Relaxed structures: TiCu5In2

One point defect at a time was put into TiCu5In2: Cu vacancy (8-fold site); Cu-on-In antisite (14-fold site). The perfect cell has 32 atoms. Its lattice was held, and the atoms relaxed.

TiCu5In2 (P4/mmm), relaxed in r2SCAN:
{"group": "P4/mmm", "cell": {"a": 4.341, "c": 6.139}, "sites": [["Cu", "1d", 0.5, 0.5, 0.5], ["Cu", "4i", 0, 0.5, 0.2552], ["In", "1b", 0, 0, 0.5], ["In", "1c", 0.5, 0.5, 0], ["Ti", "1a", 0, 0, 0]]}

TiCu5In2 (P4/mmm), relaxed in PBEsol:
{"group": "P4/mmm", "cell": {"a": 4.318, "c": 6.105}, "sites": [["Cu", "1d", 0.5, 0.5, 0.5], ["Cu", "4i", 0, 0.5, 0.2554], ["In", "1b", 0, 0, 0.5], ["In", "1c", 0.5, 0.5, 0], ["Ti", "1a", 0, 0, 0]]}

A neutral Cu vacancy (8-fold site) in TiCu5In2 (P4/mmm), 32-atom cell, relaxed in r2SCAN:
{"group": "I4/mmm", "cell": {"a": 8.683, "c": 12.279}, "sites": [["Cu", "2b", 0, 0, 0.5], ["Cu", "4c", 0, 0.5, 0], ["Cu", "16n", 0, 0.2448, 0.3763], ["Cu", "16n", 0, 0.256, 0.1217], ["In", "4d", 0, 0.5, 0.25], ["In", "4e", 0, 0, 0.24], ["In", "8h", 0.2493, 0.2493, 0], ["Ti", "8f", 0.25, 0.25, 0.25]]}

A neutral Cu vacancy (8-fold site) in TiCu5In2 (P4/mmm), 32-atom cell, relaxed in PBEsol:
{"group": "I4/mmm", "cell": {"a": 8.635, "c": 12.21}, "sites": [["Cu", "2b", 0, 0, 0.5], ["Cu", "4c", 0, 0.5, 0], ["Cu", "16n", 0, 0.2451, 0.3764], ["Cu", "16n", 0, 0.2553, 0.1215], ["In", "4d", 0, 0.5, 0.25], ["In", "4e", 0, 0, 0.2404], ["In", "8h", 0.2494, 0.2494, 0], ["Ti", "8f", 0.25, 0.25, 0.25]]}

A neutral Cu-on-In antisite (14-fold site) in TiCu5In2 (P4/mmm), 32-atom cell, relaxed in r2SCAN:
{"group": "I4/mmm", "cell": {"a": 8.683, "c": 12.279}, "sites": [["Cu", "2a", 0, 0, 0], ["Cu", "4d", 0, 0.5, 0.25], ["Cu", "4e", 0, 0, 0.2488], ["Cu", "16n", 0, 0.2343, 0.1201], ["Cu", "16n", 0, 0.2485, 0.3722], ["In", "2b", 0, 0, 0.5], ["In", "4c", 0, 0.5, 0], ["In", "8f", 0.25, 0.25, 0.25], ["Ti", "8h", 0.2496, 0.2496, 0]]}

A neutral Cu-on-In antisite (14-fold site) in TiCu5In2 (P4/mmm), 32-atom cell, relaxed in PBEsol:
{"group": "I4/mmm", "cell": {"a": 8.635, "c": 12.21}, "sites": [["Cu", "2a", 0, 0, 0], ["Cu", "4d", 0, 0.5, 0.25], ["Cu", "4e", 0, 0, 0.249], ["Cu", "16n", 0, 0.2346, 0.1203], ["Cu", "16n", 0, 0.2487, 0.3721], ["In", "2b", 0, 0, 0.5], ["In", "4c", 0, 0.5, 0], ["In", "8f", 0.25, 0.25, 0.25], ["Ti", "8h", 0.2497, 0.2497, 0]]}
